Relaxed structures: V3MoO6

In V3MoO6, a fraction x of the V atoms was replaced by Nb. Every composition used one cell of 10 atoms with 3 of these sites, and the atoms and the lattice relaxed.

V3MoO6 (R3), spin-polarized, relaxed in PBEsol (VASP):
{"group": "R3", "cell": {"a": 4.756, "c": 14.816}, "sites": [["Mo", "3a", 0, 0, 0.1614], ["O", "9b", 0.0001, 0.6697, 0.586], ["O", "9b", 0.0146, 0.3384, 0.4141], ["V", "3a", 0, 0, 0.3375], ["V", "3a", 0, 0, 0.6612], ["V", "3a", 0, 0, 0.8398]]}
